Relaxed structures: TiAl2

Films of TiAl2 with (100) faces were cut to different thicknesses. Each has the bulk's composition, and bare surfaces. The in-plane lattice was held at the bulk's, and all atoms relaxed.

The (100) surface of TiAl2 (Cmmm), 9.8 Å film, relaxed in PBEsol:
30
Lattice="12.0531 0 0 0 3.9723 0 0 0 20.8002" pbc="T T F"
Al 0 0 6.434
Al 6.027 1.986 6.395
Al 2.069 1.986 6.485
Al 9.984 1.986 6.485
Ti 4.043 0 6.59
Ti 8.01 0 6.59
Al 6.027 0 8.43
Al 0 1.986 8.384
Al 3.954 1.986 8.438
Al 8.099 1.986 8.438
Ti 1.891 0 8.469
Ti 10.162 0 8.469
Al 0 0 10.4
Ti 4.141 0 10.4
Ti 7.912 0 10.4
Al 2.068 1.986 10.4
Al 6.027 1.986 10.4
Al 9.985 1.986 10.4
Ti 1.891 0 12.331
Ti 10.162 0 12.331
Al 6.027 0 12.37
Al 0 1.986 12.416
Al 3.954 1.986 12.363
Al 8.099 1.986 12.363
Ti 4.043 0 14.21
Ti 8.01 0 14.21
Al 2.069 1.986 14.315
Al 9.984 1.986 14.315
Al 0 0 14.367
Al 6.027 1.986 14.405
